Ti5MoCN5 (P3m1)

Ti5MoCN5 was derived from Ti5NbCN5 (P3m1; itself made from TiN by substitution) by replacing Nb by Mo.

How was it computed?
Structure relaxed by r2SCAN in our DFT code. Relaxed separately: the hybrid HSE06 (our DFT code).

Computing times, on virtual CPUs of a shared AMD EPYC server
Method | k-points | One run
r2SCAN (our DFT code) | 13×13×2 | 67 s on 1 CPU
r2SCAN (VASP) | 13×13×2 | not given
r2SCAN+D3(BJ)-ATM (our DFT code) | 13×13×2 | 44 s on 1 CPU
HSE06 (our DFT code) | 12×12×2 | 93 s on 4 CPUs
HSE03 (our DFT code) | 12×12×2 | 99 s on 4 CPUs
One run is the wall time to compute the 12-atom cell from scratch, at fixed geometry with those k-points, plus any analysis of its bands, orbitals and charges, which differs between methods.

A machine-learned potential finds that this structure, once disturbed, distorts and gains at least 11 meV per atom. The formation energy's elemental references include diamond-cubic C. HSE06 tends to make a metal's bands too wide and its moments too large, so a GGA is often nearer to measurement. The density of states is a broadened average over interpolated bands, and can be 20% or more from the value at the Fermi level itself.

Where are the atoms?
The crystal is trigonal, P3m1 (No. 156), with a = 3.003 Å, c = 14.860 Å. Its sites are C 1a (0, 0, 0.2492); N 1c (2/3, 1/3, 0.0814), 1b (1/3, 2/3, 0.4183), 1c (2/3, 1/3, 0.5772), 1a (0, 0, 0.7561), 1b (1/3, 2/3, 0.9176); Ti 1a (0, 0, 0.9997), 1b (1/3, 2/3, 0.1674), 1c (2/3, 1/3, 0.3314), 1a (0, 0, 0.4988), 1c (2/3, 1/3, 0.8369); Mo 1b (1/3, 2/3, 0.6659).

What does the calculation predict?
Property | r2SCAN | HSE06
Formation energy (eV/atom) | −1.525 | −1.425
Volume per atom (Å³) | 9.67 | 9.49
Density of states within 0.4 eV of E_F (states/eV per atom) | 0.42 | 0.33

It has no band gap in r2SCAN, and the states at the Fermi level are mainly Ti d. It has none in HSE06 or HSE03 either. VdW-DF2 in the program VASP disagrees on the volume per atom, giving 10.35 Å³. The tight-binding model GFN1-xTB has no result, as it relaxes the crystal to another structure.

What is known of its stability?
At 0 K, PBEsol in our DFT code finds no imaginary vibration at the zone centre, though the machine-learned potential SevenNet-0 finds it unstable, with imaginary vibration in a supercell of 48 atoms (down to 56i cm⁻¹).